Relaxed structures: Y2SnC

A uniaxial stress strained Y2SnC along [11-20]. Positive strain is tensile. Indices refer to the conventional cell of the ordered crystal (P63/mmc). The atoms and the rest of the lattice relaxed, so that the only stress is the imposed one.

Y2SnC (P63/mmc), relaxed in PBEsol:
{"group": "P6_3/mmc", "cell": {"a": 3.584, "c": 15.677}, "sites": [["C", "2a", 0, 0, 0], ["Sn", "2c", "1/3", "2/3", 0.25], ["Y", "4f", "1/3", "2/3", 0.585]]}

Y2SnC (P63/mmc), relaxed in HSE06:
{"group": "P6_3/mmc", "cell": {"a": 3.624, "c": 15.722}, "sites": [["C", "2a", 0, 0, 0], ["Sn", "2c", "1/3", "2/3", 0.25], ["Y", "4f", "1/3", "2/3", 0.5849]]}

Y2SnC (P63/mmc), -1.2% uniaxial strain along [11-20], relaxed in r2SCAN:
{"group": "Cmcm", "cell": {"a": 3.595, "b": 6.32, "c": 15.737}, "sites": [["C", "4a", 0, 0, 0], ["Sn", "4c", 0, 0.3356, 0.25], ["Y", "8f", 0, 0.3335, 0.5853]]}

Y2SnC (P63/mmc), -1.2% uniaxial strain along [11-20], relaxed in PBEsol:
{"group": "Cmcm", "cell": {"a": 3.541, "b": 6.225, "c": 15.719}, "sites": [["C", "4a", 0, 0, 0], ["Sn", "4c", 0, 0.3361, 0.25], ["Y", "8f", 0, 0.3331, 0.585]]}

Y2SnC (P63/mmc), -1.2% uniaxial strain along [11-20], relaxed in HSE06:
{"group": "Cmcm", "cell": {"a": 3.581, "b": 6.298, "c": 15.754}, "sites": [["C", "4a", 0, 0, 0], ["Sn", "4c", 0, 0.3357, 0.25], ["Y", "8f", 0, 0.3335, 0.5849]]}

Y2SnC (P63/mmc), -2.4% uniaxial strain along [11-20], relaxed in r2SCAN:
{"group": "Cmcm", "cell": {"a": 3.551, "b": 6.339, "c": 15.772}, "sites": [["C", "4a", 0, 0, 0], ["Sn", "4c", 0, 0.338, 0.25], ["Y", "8f", 0, 0.3335, 0.5853]]}

Y2SnC (P63/mmc), -2.4% uniaxial strain along [11-20], relaxed in PBEsol:
{"group": "Cmcm", "cell": {"a": 3.498, "b": 6.241, "c": 15.763}, "sites": [["C", "4a", 0, 0, 0], ["Sn", "4c", 0, 0.3389, 0.25], ["Y", "8f", 0, 0.3329, 0.5849]]}

Y2SnC (P63/mmc), -2.4% uniaxial strain along [11-20], relaxed in HSE06:
{"group": "Cmcm", "cell": {"a": 3.537, "b": 6.318, "c": 15.789}, "sites": [["C", "4a", 0, 0, 0], ["Sn", "4c", 0, 0.3382, 0.25], ["Y", "8f", 0, 0.3335, 0.5848]]}

Y2SnC (P63/mmc), -3.6% uniaxial strain along [11-20], relaxed in r2SCAN:
{"group": "Cmcm", "cell": {"a": 3.507, "b": 6.357, "c": 15.808}, "sites": [["C", "4a", 0, 0, 0], ["Sn", "4c", 0, 0.3404, 0.25], ["Y", "8f", 0, 0.3335, 0.5853]]}

Y2SnC (P63/mmc), -3.6% uniaxial strain along [11-20], relaxed in PBEsol:
{"group": "Cmcm", "cell": {"a": 3.455, "b": 6.257, "c": 15.813}, "sites": [["C", "4a", 0, 0, 0], ["Sn", "4c", 0, 0.3417, 0.25], ["Y", "8f", 0, 0.3325, 0.5849]]}

Y2SnC (P63/mmc), -3.6% uniaxial strain along [11-20], relaxed in HSE06:
{"group": "Cmcm", "cell": {"a": 3.494, "b": 6.339, "c": 15.826}, "sites": [["C", "4a", 0, 0, 0], ["Sn", "4c", 0, 0.3406, 0.25], ["Y", "8f", 0, 0.3335, 0.5848]]}

Y2SnC (P63/mmc), -3.6% uniaxial strain along [11-20], other dimensions held, relaxed in r2SCAN:
{"group": "Cmcm", "cell": {"a": 3.507, "b": 6.302, "c": 15.704}, "sites": [["C", "4a", 0, 0, 0], ["Sn", "4c", 0, 0.3396, 0.25], ["Y", "8f", 0, 0.3332, 0.5857]]}

Y2SnC (P63/mmc), -3.6% uniaxial strain along [11-20], other dimensions held, relaxed in PBEsol:
{"group": "Cmcm", "cell": {"a": 3.455, "b": 6.208, "c": 15.677}, "sites": [["C", "4a", 0, 0, 0], ["Sn", "4c", 0, 0.3408, 0.25], ["Y", "8f", 0, 0.3325, 0.5854]]}

Y2SnC (P63/mmc), -3.6% uniaxial strain along [11-20], other dimensions held, relaxed in HSE06:
{"group": "Cmcm", "cell": {"a": 3.494, "b": 6.278, "c": 15.721}, "sites": [["C", "4a", 0, 0, 0], ["Sn", "4c", 0, 0.3397, 0.25], ["Y", "8f", 0, 0.3332, 0.5852]]}
